Computed properties of RhAl3 (C2/c)

This crystal was built from CuAl3 (C2/c; itself made from Al by substitution) by replacing Cu by Rh.

We optimised the atoms and lattice with plane-wave r2SCAN, keeping the symmetry. For comparison we relaxed it with the hybrid HSE06 and PBEsol.

Computing times, on virtual CPUs of a shared AMD EPYC server
Method | k-points | One run
r2SCAN | 9×9×9 | 92 s on 1 CPU
PBEsol | 9×9×9 | 64 s on 1 CPU
r2SCAN+SOC | 9×9×9 | 96 s on 2 CPUs
HISS | 7×7×7 | 60 s on 4 CPUs
HSE06 | 7×7×7 | 51 s on 4 CPUs
PBEsol+DMFT (w2dynamics) | 8×8×8 | not given
One run is the wall time to compute the 8-atom cell from scratch, at fixed geometry with those k-points, plus any analysis of its bands, orbitals and charges, which differs between methods. DMFT's k-points and times are for primitive cells, which can have fewer atoms, and one run covers its bands and all the iterations of its loop.

The resistivity is only the part that phonons cause in a perfect, ordered crystal, by the Boltzmann equation with harmonic phonons and no thermal expansion. In tests, half of 74 compounds measured 1.1 to 2 times r2SCAN's value, or 1.2 to 2.1 times PBEsol's, in part from their defects. A quarter measured more, carbides often several times as much, and a few about a third less than was computed. The mean over directions is the inverse of the mean conductivity, and is near a polycrystal's value. HSE06 tends to make a metal's bands too wide and its moments too large, so a GGA is often nearer to measurement.

The crystal is monoclinic (C2/c). Its primitive cell in extended XYZ format, in Å:
8
Lattice="2.6996 -5.5132 -0.0676 2.6996 5.5132 -0.0676 -2.796 0 3.9744" pbc="T T T"
Al 0.603 -4.911 2.913
Al 0.603 3.415 2.913
Al 2.001 4.911 0.926
Al 0.603 -1.88 2.913
Al 2.001 1.88 0.926
Al 2.001 -3.415 0.926
Rh 0.603 0.831 2.913
Rh 2.001 -0.831 0.926

Property | r2SCAN | HSE06 | PBEsol
Formation energy (eV/atom) | −0.551 | −0.638 | −0.512
Volume per atom (Å³) | 14.53 | 14.61 | 14.56
Resistivity from phonons at 300 K (mean over directions), in μΩ cm | 27.67 | n/a | 28.46
Bulk modulus (GPa) | n/a | n/a | 128

It has no band gap in r2SCAN. It has none in HISS or HSE06 either. Dynamical mean-field theory (PBEsol+DMFT in w2dynamics; U = 4.5 eV and J = 0.67 eV on Rh d) describes the paramagnet at 600 K. Such results depend on U and J. The paramagnet is a Fermi liquid. It has a mass enhancement of 1.0 and no large unscreened d moment.

At 0 K, r2SCAN finds no imaginary vibration in a supercell of 96 atoms.